Crystal record: CaCuSi3 (I4mm)

This crystal was built from CaPtSi3 (I4mm) by replacing Pt by Cu.

How was it computed?
Structure relaxed by r2SCAN in our DFT code. Relaxed separately: PBEsol (our DFT code).

Computing times, on virtual CPUs of a shared Intel Xeon server
Method | k-points | One run
r2SCAN (our DFT code) | 9×9×9 | 65 s on 1 CPU
PBEsol (our DFT code) | 9×9×9 | 45 s on 1 CPU
MS0 (VASP) | 9×9×9 | not given
r2SCAN+SOC (our DFT code) | 9×9×9 | 2.8 min on 1 CPU
HSE06 (our DFT code) | 7×7×7 | 91 s on 2 CPUs
One run is the wall time to compute the 5-atom cell from scratch, at fixed geometry with those k-points, plus any analysis of its bands, orbitals and charges, which differs between methods.

The plasma energy is the unscreened one, from the bands' slopes on the Fermi surface, which was sampled on a fine grid of its own, and not on the k-mesh. It is not the plasmon's energy, which is shifted by transitions between bands. Among metals that have been measured, Drude fits to optical data mostly come within 10% of such values for simple and noble metals. They are up to about 40% lower for transition metals and their compounds, and lower still for strongly correlated ones. The mean over directions is a root mean square, and can be far from the value in any one direction: here the values in the basal plane and along c differ by a factor of up to 2.5. The resistivity is only the part that phonons cause in a perfect, ordered crystal, by the Boltzmann equation with harmonic phonons and no thermal expansion. In tests, half of 74 compounds measured 1.1 to 2 times r2SCAN's value, or 1.2 to 2.1 times PBEsol's, in part from their defects. A quarter measured more, carbides often several times as much, and a few about a third less than was computed. The mean over directions is the inverse of the mean conductivity, and is near a polycrystal's value.

Where are the atoms?
The crystal is tetragonal (I4mm). Its primitive cell in extended XYZ format, in Å:
5
Lattice="0 -4.1717 0 -4.1717 0 0 2.0859 -2.0859 -4.8391" pbc="T T T"
Si 0 -4.172 -3.844
Si -2.086 -4.172 -2.509
Si 0 -2.086 -2.509
Ca 0 -4.172 -0.065
Cu -2.086 -2.086 -1.347

What does the calculation predict?
Formation energy (eV/atom): r2SCAN gives −0.273, PBEsol gives −0.342
Volume per atom (Å³): r2SCAN gives 16.84, PBEsol gives 16.58
Resistivity from phonons at 300 K (mean over directions), in μΩ cm: r2SCAN gives 14.7, PBEsol gives 13.8
Drude plasma energy (mean over directions), in eV: r2SCAN gives 5.76, PBEsol gives 5.65

It has no band gap in r2SCAN. It has none in HSE06 either.

What is known of its stability?
At 0 K, r2SCAN finds no imaginary vibration in a supercell of 135 atoms, though the machine-learned potential SevenNet-0 finds it unstable, with imaginary vibration at the zone centre (down to 27i cm⁻¹).